Relaxed structures: HCrO2

A uniaxial stress strained HCrO2 along [001]. Positive strain is tensile. The atoms and the rest of the lattice relaxed, so that the only stress is the imposed one.

HCrO2 (Pm), -1.2% uniaxial strain along [001], spin-polarized, relaxed in PBEsol (VASP):
{"group": "Pm", "cell": {"a": 4.673, "b": 2.984, "c": 5.004, "beta": 108.49}, "sites": [["Cr", "1a", 0.9905, 0, 0.9973], ["Cr", "1b", 0.9906, 0.5, 0.4971], ["H", "1a", 0.4855, 0, 0.4948], ["H", "1b", 0.4844, 0.5, 0.9944], ["O", "1a", 0.2214, 0, 0.4041], ["O", "1a", 0.763, 0, 0.5908], ["O", "1b", 0.2212, 0.5, 0.904], ["O", "1b", 0.763, 0.5, 0.0908]]}

HCrO2 (Pm), +1.2% uniaxial strain along [001], spin-polarized, relaxed in PBEsol (VASP):
{"group": "Pm", "cell": {"a": 4.786, "b": 2.975, "c": 5.001, "beta": 110.53}, "sites": [["Cr", "1a", 0.9917, 0, 0.9977], ["Cr", "1b", 0.9917, 0.5, 0.4977], ["H", "1a", 0.4762, 0, 0.4922], ["H", "1b", 0.476, 0.5, 0.9921], ["O", "1a", 0.2249, 0, 0.4134], ["O", "1a", 0.7671, 0, 0.5834], ["O", "1b", 0.2248, 0.5, 0.9134], ["O", "1b", 0.7672, 0.5, 0.0834]]}

HCrO2 (Pm), +2.4% uniaxial strain along [001], spin-polarized, relaxed in PBEsol (VASP):
{"group": "Cm", "cell": {"a": 5.001, "b": 2.97, "c": 4.843, "beta": 111.41}, "sites": [["Cr", "2a", 0.0022, 0, 0.0078], ["H", "2a", 0.0085, 0.5, 0.5281], ["O", "2a", 0.0828, 0.5, 0.7736], ["O", "2a", 0.4198, 0, 0.2307]]}

HCrO2 (Pm), +2.4% uniaxial strain along [001], other dimensions held, spin-polarized, relaxed in PBEsol (VASP):
{"group": "Cm", "cell": {"a": 5.016, "b": 2.979, "c": 4.844, "beta": 110.14}, "sites": [["Cr", "2a", 0.4985, 0.5, 0.993], ["H", "2a", 0.4889, 0, 0.4667], ["O", "2a", 0.0863, 0.5, 0.7731], ["O", "2a", 0.413, 0, 0.227]]}
